Relaxed structures: TaRh8

Films of TaRh8 were cut with (100) or (110) faces. Each has the bulk's composition, and bare surfaces. Indices refer to the conventional cell of the ordered crystal (I4/mmm). On the cubic axes of the simpler crystal in which Rh and Ta aren't told apart, (100) is of the type {110} and (110) is of the type {100}. The in-plane lattice was held at the bulk's, and all atoms relaxed.

TaRh8 (I4/mmm), relaxed in PBEsol (Quantum ESPRESSO):
{"group": "I4/mmm", "cell": {"a": 8.101, "c": 3.813}, "sites": [["Rh", "8h", 0.1652, 0.1652, 0.5], ["Rh", "8i", 0, 0.3332, 0], ["Ta", "2a", 0, 0, 0]]}

The (100) surface of TaRh8 (I4/mmm), 8.1 Å film, relaxed in r2SCAN (VASP):
18
Lattice="8.1508 0 0 0 3.8339 0 0 0 19.7468" pbc="T T F"
Rh 0 0 6.607
Rh 2.734 0 6.555
Rh 5.417 0 6.555
Ta 4.075 1.917 7.826
Rh 1.347 1.917 7.867
Rh 6.804 1.917 7.867
Rh 2.739 0 9.139
Rh 5.412 0 9.139
Rh 0 0 9.188
Rh 1.337 1.917 10.608
Rh 4.075 1.917 10.558
Rh 6.814 1.917 10.608
Ta 0 0 11.921
Rh 2.729 0 11.879
Rh 5.422 0 11.879
Rh 4.075 1.917 13.14
Rh 1.341 1.917 13.192
Rh 6.81 1.917 13.192

The (100) surface of TaRh8 (I4/mmm), 8.1 Å film, relaxed in PBEsol (Quantum ESPRESSO):
18
Lattice="8.1008 0 0 0 3.8127 0 0 0 19.7468" pbc="T T F"
Rh 0 0 6.625
Rh 2.712 0 6.579
Rh 5.389 0 6.579
Ta 4.05 1.906 7.829
Rh 1.335 1.906 7.88
Rh 6.765 1.906 7.88
Rh 0 0 9.195
Rh 2.718 0 9.152
Rh 5.382 0 9.152
Rh 1.332 1.906 10.595
Rh 4.05 1.906 10.552
Rh 6.769 1.906 10.595
Ta 0 0 11.917
Rh 2.715 0 11.867
Rh 5.386 0 11.867
Rh 4.05 1.906 13.122
Rh 1.338 1.906 13.168
Rh 6.762 1.906 13.168

The (110) surface of TaRh8 (I4/mmm), 11.4 Å film, relaxed in r2SCAN (VASP):
18
Lattice="6.0739 0.001 0 -1.2105 3.6377 0 0 0 22.5417" pbc="T T F"
Rh 0 0 6.539
Rh 3.632 1.209 6.563
Rh 1.232 2.43 6.563
Rh 1.8 0.599 8.397
Ta -0.605 1.819 8.383
Rh 3.064 3.04 8.397
Rh 0 0 10.293
Rh 3.647 1.214 10.306
Rh 1.216 2.425 10.306
Rh 1.821 0.606 12.235
Rh -0.605 1.819 12.249
Rh 3.042 3.033 12.235
Rh 3.669 1.221 14.145
Rh 1.195 2.418 14.145
Ta 0 0 14.159
Rh 1.837 0.611 15.978
Rh -0.605 1.819 16.003
Rh 3.026 3.027 15.978

The (110) surface of TaRh8 (I4/mmm), 11.4 Å film, relaxed in PBEsol (Quantum ESPRESSO):
18
Lattice="6.037 -0.0002 0 -1.2039 3.6176 0 0 0 22.5417" pbc="T T F"
Rh 0 0 6.562
Rh 3.609 1.201 6.585
Rh 1.224 2.416 6.585
Rh 1.796 0.598 8.414
Ta -0.602 1.809 8.389
Rh 3.038 3.02 8.414
Rh 0 0 10.302
Rh 3.625 1.206 10.314
Rh 1.208 2.411 10.314
Rh 1.81 0.602 12.227
Rh -0.602 1.809 12.24
Rh 3.023 3.015 12.227
Rh 3.64 1.211 14.128
Rh 1.194 2.406 14.128
Ta 0 0 14.152
Rh 1.826 0.608 15.956
Rh -0.602 1.809 15.979
Rh 3.007 3.01 15.956
